Relaxed structures: WMo3

One point defect at a time was put into WMo3: W vacancy; Mo-on-W antisite. The perfect cell has 32 atoms. Its lattice was held, and the atoms relaxed.

WMo3 (Pm-3n), relaxed in r2SCAN:
{"group": "Pm-3n", "cell": {"a": 5.035}, "sites": [["Mo", "6d", 0, 0.25, 0.5], ["W", "2a", 0, 0, 0]]}

WMo3 (Pm-3n), relaxed in PBEsol:
{"group": "Pm-3n", "cell": {"a": 5.005}, "sites": [["Mo", "6d", 0, 0.25, 0.5], ["W", "2a", 0, 0, 0]]}

A neutral W vacancy in WMo3 (Pm-3n), 32-atom cell, relaxed in r2SCAN:
{"group": "Im-3", "cell": {"a": 10.069}, "sites": [["Mo", "24g", 0, 0.1237, 0.2462], ["Mo", "24g", 0, 0.375, 0.2508], ["W", "6b", 0, 0, 0.5], ["W", "8c", 0.25, 0.25, 0.25]]}

A neutral W vacancy in WMo3 (Pm-3n), 32-atom cell, relaxed in PBEsol:
{"group": "Im-3", "cell": {"a": 10.01}, "sites": [["Mo", "24g", 0, 0.1237, 0.2461], ["Mo", "24g", 0, 0.3747, 0.2508], ["W", "6b", 0, 0, 0.5], ["W", "8c", 0.25, 0.25, 0.25]]}

A neutral Mo-on-W antisite in WMo3 (Pm-3n), 32-atom cell, relaxed in r2SCAN:
{"group": "Im-3", "cell": {"a": 10.069}, "sites": [["Mo", "2a", 0, 0, 0], ["Mo", "24g", 0, 0.1249, 0.2501], ["Mo", "24g", 0, 0.3749, 0.25], ["W", "6b", 0, 0, 0.5], ["W", "8c", 0.25, 0.25, 0.25]]}

A neutral Mo-on-W antisite in WMo3 (Pm-3n), 32-atom cell, relaxed in PBEsol:
{"group": "Im-3", "cell": {"a": 10.01}, "sites": [["Mo", "2a", 0, 0, 0], ["Mo", "24g", 0, 0.1249, 0.25], ["Mo", "24g", 0, 0.3749, 0.25], ["W", "6b", 0, 0, 0.5], ["W", "8c", 0.25, 0.25, 0.25]]}
